InGaSSe (R3m)

The starting structure is that of InSe (R3m), with 1/2 of the Se replaced by S and 1/2 of the In replaced by Ga in one ordered arrangement.

Structure relaxed by PBE+D3(BJ) in the program GPAW. Also run on that structure: the hybrid PBE0@PBE (GPAW) and MS2 (GPAW). Relaxed separately: the machine-learned potential PET-OMat-S+D3(BJ).

Computing times, on virtual CPUs of a shared server
Method | k-points | One run
PBE+D3(BJ) (GPAW) | 8×8×8 | 3.5 min on 2 CPUs
MS2 (GPAW) | 8×8×8 | 14 min on 2 CPUs
PBE0@PBE (GPAW) | 5×5×5 | 8.5 min on 2 CPUs
PET-OMat-S+D3(BJ) | n/a | under 1 s on 1 CPU
One run is the wall time to compute the 4-atom cell from scratch, at fixed geometry with those k-points, plus any analysis of its bands, orbitals and charges, which differs between methods.

The PBE0@PBE k-mesh misses a band edge, which was reached by a step of 0.42 eV along the PBE+D3(BJ) bands. The formation energy's elemental references include the S8 molecule. In PBE+D3(BJ), the valence edge lies off the points of symmetry and was only roughly located, which at times puts the hole mass 10% or more off.

Property | Method and value
Band gap (eV) | PBE+D3(BJ) gives 0.58, PBE0@PBE gives 1.67, MS2 gives 0.91
Formation energy (eV/atom) | PBE+D3(BJ) gives −0.554, PET-OMat-S+D3(BJ) gives −0.541
Volume per atom (Å³) | PBE+D3(BJ) gives 25.07, PET-OMat-S+D3(BJ) gives 25.08
Bulk modulus (GPa) | PET-OMat-S+D3(BJ) gives 27
Harmonic-mean electron mass (m_e) | PBE+D3(BJ) gives 0.129
Harmonic-mean hole mass (m_e) | PBE+D3(BJ) gives 0.28

In PBE+D3(BJ) the gap is nearly direct; the valence edge is mainly S p and Se p.

At 0 K, PBE+D3(BJ) in the program VASP finds no imaginary vibration at the zone centre.

data_InGaSSe
_symmetry_space_group_name_H-M 'R3m'
_symmetry_Int_Tables_number 160
_cell_length_a 3.804
_cell_length_b 3.804
_cell_length_c 24.007
_cell_angle_alpha 90
_cell_angle_beta 90
_cell_angle_gamma 120
loop_
_atom_site_label
_atom_site_fract_x
_atom_site_fract_y
_atom_site_fract_z
S1 0 0 0.1766
Ga1 0 0 0.8853
Se1 0 0 0.3861
In1 0 0 0.9943